Relaxed structures: CdSnAs2

In CdSnAs2, a fraction x of the As atoms was replaced by P. Every composition used one cell of 8 atoms with 4 of these sites, and the atoms and the lattice relaxed.

CdSnAs2 (I-42d), relaxed in PBE (our DFT code):
{"group": "I-42d", "cell": {"a": 6.212, "c": 12.195}, "sites": [["As", "8d", 0.247, 0.75, 0.625], ["Cd", "4a", 0, 0, 0], ["Sn", "4b", 0, 0, 0.5]]}

CdSnAs2 (I-42d), relaxed in PBE+D3 (VASP):
{"group": "I-42d", "cell": {"a": 6.137, "c": 12.07}, "sites": [["As", "8d", 0.2474, 0.75, 0.625], ["Cd", "4a", 0, 0, 0], ["Sn", "4b", 0, 0, 0.5]]}

CdSnAsP (I212121), relaxed in PBE (our DFT code):
{"group": "I2_12_12_1", "cell": {"a": 6.054, "b": 6.121, "c": 11.975}, "sites": [["As", "4a", 0.2466, 0.5, 0.75], ["Cd", "4c", 0, 0.25, 0.6154], ["P", "4b", 0.25, 0.0113, 0], ["Sn", "4c", 0, 0.25, 0.1235]]}

CdSnAsP (I212121), relaxed in PBE+D3 (VASP):
{"group": "I2_12_12_1", "cell": {"a": 5.985, "b": 6.059, "c": 11.866}, "sites": [["As", "4a", 0.2459, 0.5, 0.75], ["Cd", "4c", 0, 0.25, 0.6154], ["P", "4b", 0.25, 0.0111, 0], ["Sn", "4c", 0, 0.25, 0.1237]]}

CdSnAsP (I212121), relaxed in LDA (CP2K):
{"group": "I2_12_12_1", "cell": {"a": 5.904, "b": 5.966, "c": 11.672}, "sites": [["As", "4a", 0.2467, 0.5, 0.75], ["Cd", "4c", 0, 0.25, 0.6167], ["P", "4b", 0.25, 0.0109, 0], ["Sn", "4c", 0, 0.25, 0.1237]]}

Cd2Sn2AsP3 (C2), relaxed in LDA (CP2K):
{"group": "C2", "cell": {"a": 12.951, "b": 5.872, "c": 5.903, "beta": 116.9}, "sites": [["As", "2b", 0, 0.373, 0.5], ["Cd", "4c", 0.129, 0.1201, 0.3695], ["P", "2a", 0, 0.8702, 0], ["P", "4c", 0.2495, 0.8787, 0.7578], ["Sn", "4c", 0.1256, 0.6296, 0.8781]]}

CdSnP2 (I-42d), relaxed in PBE (our DFT code):
{"group": "I-42d", "cell": {"a": 5.979, "c": 11.722}, "sites": [["Cd", "4a", 0, 0, 0], ["P", "8d", 0.2438, 0.75, 0.625], ["Sn", "4b", 0, 0, 0.5]]}

CdSnP2 (I-42d), relaxed in PBE+D3 (VASP):
{"group": "I-42d", "cell": {"a": 5.921, "c": 11.624}, "sites": [["Cd", "4a", 0, 0, 0], ["P", "8d", 0.2444, 0.75, 0.625], ["Sn", "4b", 0, 0, 0.5]]}
